Relaxed structures: Co2OS

In Co2OS at 10 GPa, every Co atom was replaced by Mg or Mn. Each began in the structure of Co2OS, and the atoms and the lattice relaxed at 10 GPa within its symmetry.

Mg2OS (P-6m2), at 10 GPa, relaxed in PBEsol (Quantum ESPRESSO):
{"group": "P-6m2", "cell": {"a": 3.188, "c": 5.624}, "sites": [["Mg", "2h", "1/3", "2/3", 0.2768], ["O", "1b", 0, 0, 0.5], ["S", "1e", "2/3", "1/3", 0]]}

Mg2OS (P-6m2), at 10 GPa, relaxed in PBE (VASP):
{"group": "P-6m2", "cell": {"a": 3.214, "c": 5.655}, "sites": [["Mg", "2h", "1/3", "2/3", 0.2761], ["O", "1b", 0, 0, 0.5], ["S", "1e", "2/3", "1/3", 0]]}

Mn2OS (P-6m2), at 10 GPa, spin-polarized, relaxed in PBEsol (Quantum ESPRESSO):
{"group": "P-6m2", "cell": {"a": 2.903, "c": 5.485}, "sites": [["Mn", "2h", "1/3", "2/3", 0.2597], ["O", "1b", 0, 0, 0.5], ["S", "1e", "2/3", "1/3", 0]]}

Mn2OS (P-6m2), at 10 GPa, spin-polarized, relaxed in PBE (VASP):
{"group": "P-6m2", "cell": {"a": 2.962, "c": 5.582}, "sites": [["Mn", "2h", "1/3", "2/3", 0.2621], ["O", "1b", 0, 0, 0.5], ["S", "1e", "2/3", "1/3", 0]]}
